Relaxed structures: RhCu3

Shear strain was applied to RhCu3 between [100] and [001]. The strain is the decrease of the right angle between them, in hundredths of a radian. Only the atoms relaxed in the strained cells.

RhCu3 (I4/mmm), relaxed in r2SCAN (VASP):
{"group": "I4/mmm", "cell": {"a": 3.689, "c": 7.166}, "sites": [["Cu", "2a", 0, 0, 0], ["Cu", "4d", 0, 0.5, 0.25], ["Rh", "2b", 0, 0, 0.5]]}

RhCu3 (I4/mmm), relaxed in PBEsol (GPAW):
{"group": "I4/mmm", "cell": {"a": 3.683, "c": 7.154}, "sites": [["Cu", "2a", 0, 0, 0], ["Cu", "4d", 0, 0.5, 0.25], ["Rh", "2b", 0, 0, 0.5]]}

RhCu3 (I4/mmm), +1.2% shear strain between [100] and [001], relaxed in r2SCAN (VASP):
{"group": "C2/m", "cell": {"a": 8.02, "b": 3.689, "c": 3.689, "beta": 116.7}, "sites": [["Cu", "2a", 0, 0, 0], ["Cu", "4i", 0.25, 0.5, 0.249], ["Rh", "2d", 0, 0.5, 0.5]]}

RhCu3 (I4/mmm), +1.2% shear strain between [100] and [001], relaxed in PBEsol (GPAW):
{"group": "C2/m", "cell": {"a": 8.007, "b": 3.683, "c": 3.683, "beta": 116.7}, "sites": [["Cu", "2a", 0, 0, 0], ["Cu", "4i", 0.25, 0.5, 0.249], ["Rh", "2d", 0, 0.5, 0.5]]}

RhCu3 (I4/mmm), +2.4% shear strain between [100] and [001], relaxed in r2SCAN (VASP):
{"group": "C2/m", "cell": {"a": 7.981, "b": 3.689, "c": 3.689, "beta": 116.15}, "sites": [["Cu", "2a", 0, 0, 0], ["Cu", "4i", 0.25, 0.5, 0.2479], ["Rh", "2d", 0, 0.5, 0.5]]}

RhCu3 (I4/mmm), +2.4% shear strain between [100] and [001], relaxed in PBEsol (GPAW):
{"group": "C2/m", "cell": {"a": 7.968, "b": 3.683, "c": 3.684, "beta": 116.15}, "sites": [["Cu", "2a", 0, 0, 0], ["Cu", "4i", 0.25, 0.5, 0.248], ["Rh", "2d", 0, 0.5, 0.5]]}

RhCu3 (I4/mmm), +3.6% shear strain between [100] and [001], relaxed in r2SCAN (VASP):
{"group": "C2/m", "cell": {"a": 7.942, "b": 3.689, "c": 3.69, "beta": 115.6}, "sites": [["Cu", "2a", 0, 0, 0], ["Cu", "4i", 0.2499, 0.5, 0.2468], ["Rh", "2d", 0, 0.5, 0.5]]}

RhCu3 (I4/mmm), +3.6% shear strain between [100] and [001], relaxed in PBEsol (GPAW):
{"group": "C2/m", "cell": {"a": 7.929, "b": 3.683, "c": 3.684, "beta": 115.6}, "sites": [["Cu", "2a", 0, 0, 0], ["Cu", "4i", 0.25, 0.5, 0.247], ["Rh", "2d", 0, 0.5, 0.5]]}
